K3NaAg2SbBi (Imm2)

K3NaAg2SbBi was modelled from Na4Ag2SbBi (Amm2) by replacing 75% of the Na by K in an ordered pattern, then rearranging the K and Na atoms into a pattern of space group Cm.

How was it computed?
Structure relaxed by HSE06 in the program VASP. Relaxed separately: r2SCAN (VASP) and the machine-learned potential PET-OMat-S.

Computing times, on virtual CPUs of a shared Intel Xeon server
Method | k-points | One run
HSE06 (VASP) | 2×2×2 | 7.7 min on 16 CPUs
r2SCAN (VASP) | 4×4×4 | 4.9 min on 6 CPUs
LAK (VASP) | 4×4×4 | 8.8 min on 4 CPUs
MS-B86bl (VASP) | 4×4×4 | 6.4 min on 4 CPUs
MN12-SX (VASP) | 2×2×2 | 13 min on 12 CPUs
PET-OMat-S | n/a | under 1 s on 1 CPU
One run is the wall time to compute the 16-atom cell from scratch, at fixed geometry with those k-points, plus any analysis of its bands, orbitals and charges, which differs between methods. Semilocal runs correct the energies, forces and stresses of HSE06 (VASP) for a coarse k-mesh, and a single run's time leaves them out.

Spin-orbit coupling is left out of the properties listed below, though the crystal holds Bi and Sb. The HSE06 k-mesh is coarse, which can put its gap about 0.05 eV off.

Where are the atoms?
The crystal is orthorhombic (Imm2). Its primitive cell in POSCAR format:
K3NaAg2SbBi
1.0
0 0.006 -8.3544
-6.2259 5.186 4.1809
6.2259 5.186 4.1809
K Na Ag Sb Bi
6 2 4 2 2
Direct
0.1638 0.6719 0.6719
0.8201 0.3281 0.3281
0.8745 0.9265 0.4268
0.8745 0.4268 0.9265
0.5212 0.5732 0.0735
0.5212 0.0735 0.5732
0.1639 0.1651 0.1651
0.8338 0.8349 0.8349
0.3425 0.88 0.12
0.3288 0.364 0.636
0.3288 0.636 0.364
0.3425 0.12 0.88
0.0666 0.766 0.234
0.0666 0.234 0.766
0.6265 0 0
0.5913 0.5 0.5

What is known of its stability?
At 0 K, PET-OMat-S finds no imaginary vibration in a supercell of 32 atoms.

What does the calculation predict?
Method | Band gap (eV) | Formation energy (eV/atom) | Volume per atom (Å³) | Bulk modulus (GPa)
HSE06 | 1.31 | −0.408 | 33.74 | n/a
r2SCAN | 1.24 | −0.437 | 33.06 | n/a
PET-OMat-S | n/a | −0.346 | 34.30 | 17

In HSE06 the gap is indirect; the valence edge is mainly Sb p and Bi p. Local-orbital LDA in the program SIESTA disagrees on the band gap, giving 0.67 eV. PBEsol in the program VASP disagrees on the band gap, giving 0.89 eV.